Crystal record: Ba3TaZr2O9 (P4/mmm)

Ba3TaZr2O9 was derived from Ba3TaTi2O9 (P4/mmm; itself made from BaTiO3 by substitution) by replacing Ti by Zr.

Structure relaxed by PBE in the program VASP. Relaxed separately: the machine-learned potential MACE-MPA-0.

Computing times, on virtual CPUs of a shared server
Method | k-points | One run
PBE (VASP) | 8×8×3 | 2.4 min on 4 CPUs
MACE-MPA-0 | n/a | under 1 s on 1 CPU
One run is the wall time to compute the 15-atom cell from scratch, at fixed geometry with those k-points, plus any analysis of its bands, orbitals and charges, which differs between methods.

The density of states is a broadened average over interpolated bands, and can be 20% or more from the value at the Fermi level itself. The orbitals' densities at the program's own Fermi level add up to more than the PBE density of states. Two such values in three are over 10% too low, and some by half.

The crystal is tetragonal (P4/mmm). Its primitive cell in POSCAR format:
Ba3TaZr2O9
1.0
4.1968 0 0
0 0 -4.1968
0 12.6286 0
O Zr Ba Ta
9 2 3 1
Direct
0.5 0 0
0 0.5 0
0 0 0.1604
0.5 0 0.3302
0 0.5 0.3302
0 0 0.5
0.5 0 0.6698
0 0.5 0.6698
0 0 0.8396
0 0 0.3321
0 0 0.6679
0.5 0.5 0.166
0.5 0.5 0.5
0.5 0.5 0.834
0 0 0

At 0 K, MACE-MPA-0 finds no imaginary vibration in a supercell of 60 atoms.

Formation energy (eV/atom): PBE gives −3.143, MACE-MPA-0 gives −3.260
Volume per atom (Å³): PBE gives 14.83, MACE-MPA-0 gives 14.99
Bulk modulus (GPa): MACE-MPA-0 gives 152
Density of states within 0.4 eV of E_F (states/eV per atom): PBE gives 0.15

It has no band gap in PBE, and the states at the Fermi level are mainly Ta d and Zr d.